La3Ru2Pb3 (C2/m)

This crystal was modelled from La3Ru2Sn3 (C2/m) by replacing Sn by Pb.

Method
Structure relaxed by r2SCAN in our DFT code. Relaxed separately: the hybrid HSE06 (our DFT code), PBEsol (our DFT code) and the machine-learned potential PET-OMat-S.

Computing times, on virtual CPUs of a shared AMD EPYC server
Method | k-points | One run
r2SCAN (our DFT code) | 8×8×7 | 2.9 min on 1 CPU
PBEsol (our DFT code) | 8×8×7 | 99 s on 1 CPU
r2SCAN+SOC (our DFT code) | 8×8×7 | 1.9 min on 4 CPUs
MS-B86bl (VASP) | 8×8×7 | not given
HSE06 (our DFT code) | 7×7×6 | 62 s on 8 CPUs
PET-OMat-S | n/a | under 1 s on 1 CPU
PBEsol+DMFT (w2dynamics) | 8×6×8 | not given
One run is the wall time to compute the 8-atom cell from scratch, at fixed geometry with those k-points, plus any analysis of its bands, orbitals and charges, which differs between methods. DMFT's k-points and times are for primitive cells, which can have fewer atoms, and one run covers its bands and all the iterations of its loop.

HSE06 tends to make a metal's bands too wide and its moments too large, so a GGA is often nearer to measurement. The density of states is a broadened average over interpolated bands, and can be 20% or more from the value at the Fermi level itself.

Structure
Monoclinic, C2/m (No. 12), with a = 17.070 Å, b = 4.910 Å, c = 5.189 Å, β = 96.7°
Ru 4i (0.2094, 0, 0.116)
Pb 2d (0, 1/2, 1/2), 4i (0.6366, 0, 0.043)
La 2a (0, 0, 0), 4i (0.1736, 0, 0.573)

Stability
At 0 K, PBEsol finds no imaginary vibration at the zone centre.

Properties
Formation energy (eV/atom): r2SCAN gives −0.551, HSE06 gives −0.563, PBEsol gives −0.431, PET-OMat-S gives −0.410
Volume per atom (Å³): r2SCAN gives 26.99, HSE06 gives 26.78, PBEsol gives 25.99, PET-OMat-S gives 27.37
Bulk modulus (GPa): r2SCAN gives 67, HSE06 gives 67, PBEsol gives 72, PET-OMat-S gives 62
Density of states at E_F (states/eV per atom): r2SCAN gives 0.54, HSE06 gives 0.46, PBEsol gives 0.60
Shear modulus (GPa): r2SCAN gives 27, HSE06 gives 32, PBEsol gives 31, PET-OMat-S gives 28
Debye temperature from elasticity (K): r2SCAN gives 188, HSE06 gives 204, PBEsol gives 198, PET-OMat-S gives 189
Highest phonon at Γ (cm⁻¹): PBEsol gives 197, PET-OMat-S gives 191

It has no band gap in r2SCAN. It has none in HSE06 either. Dynamical mean-field theory (PBEsol+DMFT in w2dynamics; U = 4.7 eV and J = 0.62 eV on Ru d; no 4f states) describes the paramagnet at 600 K. Such results depend on U and J. The paramagnet is a Fermi liquid. It has a mass enhancement of 1.1 and no large unscreened d moment.